Relaxed structures: Cs2SnCl2I2

In Cs2SnCl2I2, a fraction x of the Cl atoms was replaced by Br. Every composition used one cell of 14 atoms with 4 of these sites, and the atoms and the lattice relaxed.

Cs2SnCl2I2 (I4/mmm), relaxed in PBEsol (VASP):
{"group": "I4/mmm", "cell": {"a": 5.543, "c": 18.793}, "sites": [["Cl", "4c", 0, 0.5, 0], ["Cs", "4e", 0, 0, 0.3701], ["I", "4e", 0, 0, 0.1669], ["Sn", "2a", 0, 0, 0]]}

Cs2SnCl2I2 (I4/mmm), relaxed in LDA (SIESTA):
{"group": "I4/mmm", "cell": {"a": 5.452, "c": 18.241}, "sites": [["Cl", "4c", 0, 0.5, 0], ["Cs", "4e", 0, 0, 0.3725], ["I", "4e", 0, 0, 0.1703], ["Sn", "2a", 0, 0, 0]]}

Cs4Sn2BrCl3I4 (C2/m), relaxed in PBEsol (VASP):
{"group": "C2/m", "cell": {"a": 7.913, "b": 18.84, "c": 7.913, "beta": 91.19}, "sites": [["Br", "2b", 0, 0.5, 0], ["Cl", "2a", 0, 0, 0], ["Cl", "2c", 0, 0, 0.5], ["Cl", "2d", 0, 0.5, 0.5], ["Cs", "8j", 0.2483, 0.1312, 0.748], ["I", "8j", 0.2481, 0.1665, 0.2515], ["Sn", "4i", 0.2447, 0, 0.2552]]}

Cs4Sn2BrCl3I4 (C2/m), relaxed in r2SCAN (VASP):
{"group": "C2/m", "cell": {"a": 8.012, "b": 19.169, "c": 8.012, "beta": 91.17}, "sites": [["Br", "2b", 0, 0.5, 0], ["Cl", "2a", 0, 0, 0], ["Cl", "2c", 0, 0, 0.5], ["Cl", "2d", 0, 0.5, 0.5], ["Cs", "8j", 0.2483, 0.131, 0.748], ["I", "8j", 0.2481, 0.1658, 0.2515], ["Sn", "4i", 0.2448, 0, 0.2551]]}

Cs4Sn2BrCl3I4 (C2/m), relaxed in LDA (SIESTA):
{"group": "C2/m", "cell": {"a": 7.784, "b": 18.287, "c": 7.783, "beta": 91.09}, "sites": [["Br", "2c", 0, 0, 0.5], ["Cl", "2a", 0, 0, 0], ["Cl", "2b", 0, 0.5, 0], ["Cl", "2d", 0, 0.5, 0.5], ["Cs", "8j", 0.247, 0.3711, 0.2467], ["I", "8j", 0.2489, 0.3302, 0.7505], ["Sn", "4i", 0.2451, 0.5, 0.7548]]}

Cs2SnBrClI2 (C2/m), relaxed in HSE06 (VASP):
{"group": "C2/m", "cell": {"a": 8.125, "b": 19.407, "c": 5.619, "beta": 133.74}, "sites": [["Br", "2d", 0, 0.5, 0.5], ["Cl", "2c", 0, 0, 0.5], ["Cs", "4g", 0, 0.3658, 0], ["I", "4g", 0, 0.1638, 0], ["Sn", "2a", 0, 0, 0]]}

Cs2SnBrClI2 (started in C2/m), relaxed in PBEsol (VASP):
{"group": "Immm", "cell": {"a": 5.53, "b": 5.764, "c": 18.901}, "sites": [["Br", "2d", 0, 0.5, 0], ["Cl", "2b", 0, 0.5, 0.5], ["Cs", "4i", 0, 0, 0.3672], ["I", "4i", 0, 0, 0.166], ["Sn", "2a", 0, 0, 0]]}

Cs2SnBrClI2 (C2/m), relaxed in r2SCAN (VASP):
{"group": "C2/m", "cell": {"a": 8.086, "b": 19.244, "c": 5.599, "beta": 133.82}, "sites": [["Br", "2d", 0, 0.5, 0.5], ["Cl", "2c", 0, 0, 0.5], ["Cs", "4g", 0, 0.3673, 0], ["I", "4g", 0, 0.1652, 0], ["Sn", "2a", 0, 0, 0]]}

Cs2SnBrClI2 (started in C2/m), relaxed in LDA (SIESTA):
{"group": "Immm", "cell": {"a": 5.449, "b": 5.66, "c": 18.36}, "sites": [["Br", "2d", 0, 0.5, 0], ["Cl", "2b", 0, 0.5, 0.5], ["Cs", "4i", 0, 0, 0.3694], ["I", "4i", 0, 0, 0.1692], ["Sn", "2a", 0, 0, 0]]}

Cs4Sn2Br3ClI4 (C2/m), relaxed in PBEsol (VASP):
{"group": "C2/m", "cell": {"a": 8.065, "b": 18.893, "c": 8.065, "beta": 91.17}, "sites": [["Br", "2a", 0, 0, 0], ["Br", "2b", 0, 0.5, 0], ["Br", "2c", 0, 0, 0.5], ["Cl", "2d", 0, 0.5, 0.5], ["Cs", "8j", 0.2493, 0.367, 0.251], ["I", "8j", 0.2464, 0.3341, 0.7469], ["Sn", "4i", 0.2442, 0.5, 0.7443]]}

Cs4Sn2Br3ClI4 (C2/m), relaxed in r2SCAN (VASP):
{"group": "C2/m", "cell": {"a": 8.164, "b": 19.239, "c": 8.164, "beta": 91.16}, "sites": [["Br", "2a", 0, 0, 0], ["Br", "2b", 0, 0.5, 0], ["Br", "2c", 0, 0, 0.5], ["Cl", "2d", 0, 0.5, 0.5], ["Cs", "8j", 0.2495, 0.367, 0.251], ["I", "8j", 0.2464, 0.3349, 0.7472], ["Sn", "4i", 0.2441, 0.5, 0.7443]]}

Cs4Sn2Br3ClI4 (C2/m), relaxed in LDA (SIESTA):
{"group": "C2/m", "cell": {"a": 7.929, "b": 18.353, "c": 7.928, "beta": 91.06}, "sites": [["Br", "2b", 0, 0.5, 0], ["Br", "2c", 0, 0, 0.5], ["Br", "2d", 0, 0.5, 0.5], ["Cl", "2a", 0, 0, 0], ["Cs", "8j", 0.2477, 0.1308, 0.7524], ["I", "8j", 0.2469, 0.169, 0.2475], ["Sn", "4i", 0.2446, 0, 0.2447]]}

Cs2SnBr2I2 (I4/mmm), relaxed in HSE06 (VASP):
{"group": "I4/mmm", "cell": {"a": 5.859, "c": 19.376}, "sites": [["Br", "4c", 0, 0.5, 0], ["Cs", "4e", 0, 0, 0.365], ["I", "4e", 0, 0, 0.1638], ["Sn", "2a", 0, 0, 0]]}

Cs2SnBr2I2 (started in I4/mmm), relaxed in PBEsol (VASP):
{"group": "Fmmm", "cell": {"a": 8.143, "b": 8.144, "c": 18.89}, "sites": [["Br", "8e", 0.25, 0.25, 0], ["Cs", "8i", 0, 0, 0.3665], ["I", "8i", 0, 0, 0.1658], ["Sn", "4a", 0, 0, 0]]}

Cs2SnBr2I2 (started in I4/mmm), relaxed in r2SCAN (VASP):
{"group": "Fmmm", "cell": {"a": 8.242, "b": 8.243, "c": 19.246}, "sites": [["Br", "8e", 0.25, 0.25, 0], ["Cs", "8i", 0, 0, 0.3664], ["I", "8i", 0, 0, 0.165], ["Sn", "4a", 0, 0, 0]]}

Cs2SnBr2I2 (I4/mmm), relaxed in LDA (SIESTA):
{"group": "I4/mmm", "cell": {"a": 5.659, "c": 18.367}, "sites": [["Br", "4c", 0, 0.5, 0], ["Cs", "4e", 0, 0, 0.3686], ["I", "4e", 0, 0, 0.1688], ["Sn", "2a", 0, 0, 0]]}
